Relaxed structures: In2O3

Films of In2O3 with (100) faces were cut to different thicknesses. Each has the bulk's composition, and bare surfaces. The in-plane lattice was held at the bulk's, and all atoms relaxed.

The (100) surface of In2O3 (C2/m), 5.8 Å film, relaxed in PBEsol (VASP):
10
Lattice="6.8635 0 0 0 3.3142 0 0 0 17.8395" pbc="T T F"
O 2.01 1.657 6.772
O 4.83 1.657 6.772
In 3.42 0 7.087
In 6.852 1.657 7.458
O 6.851 0 8.643
O 3.419 0 9.196
In 3.419 1.657 10.381
In 6.851 0 10.753
O 1.398 1.657 11.067
O 5.441 1.657 11.067

The (100) surface of In2O3 (C2/m), 11.6 Å film, relaxed in PBEsol (VASP):
20
Lattice="6.8635 0 0 0 3.3142 0 0 0 23.6546" pbc="T T F"
O 1.999 1.657 6.693
O 4.822 1.657 6.803
In 3.387 0 7.102
In 6.856 1.657 7.394
O 0.094 0 8.593
O 3.238 0 9.19
In 3.36 1.657 10.41
In 6.838 0 10.669
O 5.454 1.657 10.781
O 1.419 1.657 11.286
O 3.692 0 12.369
O 6.521 0 12.874
In 5.136 1.657 12.986
In 1.751 0 13.244
O 1.873 1.657 14.464
O 5.017 1.657 15.062
In 5.118 0 16.26
In 1.724 1.657 16.553
O 0.289 0 16.852
O 3.112 0 16.962

The (100) surface of In2O3 (C2/m), 17.4 Å film, relaxed in PBEsol (VASP):
30
Lattice="6.8635 0 0 0 3.3142 0 0 0 29.4696" pbc="T T F"
O 2 1.657 6.689
O 4.824 1.657 6.802
In 3.388 0 7.1
In 6.859 1.657 7.391
O 0.096 0 8.591
O 3.239 0 9.188
In 3.361 1.657 10.411
In 6.821 0 10.666
O 5.456 1.657 10.785
O 1.414 1.657 11.29
O 3.69 0 12.319
O 6.518 0 12.882
In 5.127 1.657 12.999
In 1.754 0 13.19
O 1.938 1.657 14.42
O 4.877 1.657 15.049
In 5.061 0 16.28
In 1.688 1.657 16.47
O 0.297 0 16.587
O 3.125 0 17.151
O 5.401 1.657 18.179
O 1.359 1.657 18.684
In 6.857 0 18.804
In 3.454 1.657 19.058
O 3.575 0 20.282
O 6.719 0 20.879
In 6.819 1.657 22.079
In 3.426 0 22.369
O 1.991 1.657 22.668
O 4.815 1.657 22.781
